Relaxed structures: Cr3GaN

In Cr3GaN, one N atom in 8 was replaced by O or P. All runs used one cell of 40 atoms, in which the atoms and the lattice relaxed.

Cr3GaN (Pm-3m), relaxed in r2SCAN (our DFT code):
{"group": "Pm-3m", "cell": {"a": 3.794}, "sites": [["Cr", "3c", 0, 0.5, 0.5], ["Ga", "1a", 0, 0, 0], ["N", "1b", 0.5, 0.5, 0.5]]}

Cr3GaN (Pm-3m), relaxed in mBEEF (VASP):
{"group": "Pm-3m", "cell": {"a": 3.788}, "sites": [["Cr", "3c", 0, 0.5, 0.5], ["Ga", "1a", 0, 0, 0], ["N", "1b", 0.5, 0.5, 0.5]]}

Cr3GaN (Pm-3m), relaxed in HSE06 (our DFT code):
{"group": "Pm-3m", "cell": {"a": 3.772}, "sites": [["Cr", "3c", 0, 0.5, 0.5], ["Ga", "1a", 0, 0, 0], ["N", "1b", 0.5, 0.5, 0.5]]}

O substituting for N in Cr3GaN (Pm-3m), 1 in 8, relaxed in r2SCAN (our DFT code):
{"group": "Pm-3m", "cell": {"a": 7.589}, "sites": [["Cr", "6e", 0, 0, 0.2521], ["Cr", "6f", 0.2502, 0.5, 0.5], ["Cr", "12h", 0, 0.2501, 0.5], ["Ga", "8g", 0.2501, 0.2501, 0.2501], ["N", "1b", 0.5, 0.5, 0.5], ["N", "3c", 0, 0.5, 0.5], ["N", "3d", 0, 0, 0.5], ["O", "1a", 0, 0, 0]]}

O substituting for N in Cr3GaN (Pm-3m), 1 in 8, relaxed in PBEsol (our DFT code):
{"group": "Pm-3m", "cell": {"a": 7.552}, "sites": [["Cr", "6e", 0, 0, 0.252], ["Cr", "6f", 0.2501, 0.5, 0.5], ["Cr", "12h", 0, 0.2502, 0.5], ["Ga", "8g", 0.2501, 0.2501, 0.2501], ["N", "1b", 0.5, 0.5, 0.5], ["N", "3c", 0, 0.5, 0.5], ["N", "3d", 0, 0, 0.5], ["O", "1a", 0, 0, 0]]}

O substituting for N in Cr3GaN (Pm-3m), 1 in 8, relaxed in mBEEF (VASP):
{"group": "Pm-3m", "cell": {"a": 7.579}, "sites": [["Cr", "6e", 0, 0, 0.2522], ["Cr", "6f", 0.2502, 0.5, 0.5], ["Cr", "12h", 0, 0.2501, 0.5], ["Ga", "8g", 0.2503, 0.2503, 0.2503], ["N", "1b", 0.5, 0.5, 0.5], ["N", "3c", 0, 0.5, 0.5], ["N", "3d", 0, 0, 0.5], ["O", "1a", 0, 0, 0]]}

O substituting for N in Cr3GaN (Pm-3m), 1 in 8, relaxed in HSE06 (our DFT code):
{"group": "Pm-3m", "cell": {"a": 7.546}, "sites": [["Cr", "6e", 0, 0, 0.2516], ["Cr", "6f", 0.2503, 0.5, 0.5], ["Cr", "12h", 0, 0.2502, 0.5], ["Ga", "8g", 0.2503, 0.2503, 0.2503], ["N", "1b", 0.5, 0.5, 0.5], ["N", "3c", 0, 0.5, 0.5], ["N", "3d", 0, 0, 0.5], ["O", "1a", 0, 0, 0]]}

P substituting for N in Cr3GaN (Pm-3m), 1 in 8, relaxed in r2SCAN (our DFT code):
{"group": "Pm-3m", "cell": {"a": 7.681}, "sites": [["Cr", "6e", 0, 0, 0.2695], ["Cr", "6f", 0.2501, 0.5, 0.5], ["Cr", "12h", 0, 0.2511, 0.5], ["Ga", "8g", 0.2503, 0.2503, 0.2503], ["N", "1b", 0.5, 0.5, 0.5], ["N", "3c", 0, 0.5, 0.5], ["N", "3d", 0, 0, 0.5], ["P", "1a", 0, 0, 0]]}

P substituting for N in Cr3GaN (Pm-3m), 1 in 8, relaxed in PBEsol (our DFT code):
{"group": "Pm-3m", "cell": {"a": 7.647}, "sites": [["Cr", "6e", 0, 0, 0.2695], ["Cr", "6f", 0.2495, 0.5, 0.5], ["Cr", "12h", 0, 0.2513, 0.5], ["Ga", "8g", 0.2501, 0.2501, 0.2501], ["N", "1b", 0.5, 0.5, 0.5], ["N", "3c", 0, 0.5, 0.5], ["N", "3d", 0, 0, 0.5], ["P", "1a", 0, 0, 0]]}

P substituting for N in Cr3GaN (Pm-3m), 1 in 8, relaxed in mBEEF (VASP):
{"group": "Pm-3m", "cell": {"a": 7.67}, "sites": [["Cr", "6e", 0, 0, 0.2691], ["Cr", "6f", 0.2504, 0.5, 0.5], ["Cr", "12h", 0, 0.2509, 0.5], ["Ga", "8g", 0.2501, 0.2501, 0.2501], ["N", "1b", 0.5, 0.5, 0.5], ["N", "3c", 0, 0.5, 0.5], ["N", "3d", 0, 0, 0.5], ["P", "1a", 0, 0, 0]]}

P substituting for N in Cr3GaN (Pm-3m), 1 in 8, relaxed in HSE06 (our DFT code):
{"group": "Pm-3m", "cell": {"a": 7.64}, "sites": [["Cr", "6e", 0, 0, 0.27], ["Cr", "6f", 0.2511, 0.5, 0.5], ["Cr", "12h", 0, 0.2514, 0.5], ["Ga", "8g", 0.2498, 0.2498, 0.2498], ["N", "1b", 0.5, 0.5, 0.5], ["N", "3c", 0, 0.5, 0.5], ["N", "3d", 0, 0, 0.5], ["P", "1a", 0, 0, 0]]}
